Crystal record: BaSr3Cu4O8 (Cm)

BaSr3Cu4O8 was built from SrCuO2 (Cmcm) by replacing 25% of the Sr by Ba in an ordered pattern.

How was it computed?
Structure relaxed by PBEsol in the program VASP. Relaxed separately: the machine-learned potential MACE-MPA-0.

Computing times, on virtual CPUs of a shared Intel Xeon server
Method | k-points | One run
PBEsol (VASP) | 6×6×4 | 3.9 min on 6 CPUs
r2SCAN (VASP) | 6×6×4 | 8 min on 8 CPUs
MACE-MPA-0 | n/a | under 1 s on 1 CPU
One run is the wall time to compute the 16-atom cell from scratch, at fixed geometry with those k-points, plus any analysis of its bands, orbitals and charges, which differs between methods.

Where are the atoms?
The crystal is monoclinic (Cm). Its primitive cell in POSCAR format:
BaSr3Cu4O8
1.0
-3.678 -0.001 3.9407
3.678 0.001 3.9407
1.8411 8.0742 0
O Cu Ba Sr
8 4 1 3
Direct
0.0363 0.7137 0.6472
0.5351 0.2149 0.6399
0.4652 0.7865 0.3598
0.9635 0.2848 0.3598
0.637 0.113 0.1045
0.1664 0.5836 0.1079
0.8483 0.4027 0.8901
0.3473 0.9017 0.8901
0.0996 0.6504 0.8771
0.5881 0.1619 0.8727
0.4066 0.8443 0.1245
0.9057 0.3434 0.1245
0.9581 0.7919 0.3321
0.459 0.291 0.3347
0.5433 0.7096 0.6676
0.0404 0.2067 0.6676

Ba has 7 O at 2.54 to 2.71 Å; Sr has 7 O at 2.46 to 2.71 Å; Cu has 4 O at 1.86 to 1.98 Å.

What is known of its stability?
At 0 K, MACE-MPA-0 finds no imaginary vibration in a supercell of 64 atoms. Its PBEsol energy of mixing from SrCuO2 and BaCuO2 in the Cmcm structure is +11 meV/atom.

What does the calculation predict?
Formation energy (eV/atom): PBEsol gives −1.785, MACE-MPA-0 gives −1.824
Volume per atom (Å³): PBEsol gives 14.63, MACE-MPA-0 gives 15.38
Bulk modulus (GPa): MACE-MPA-0 gives 83

It has no band gap in PBEsol.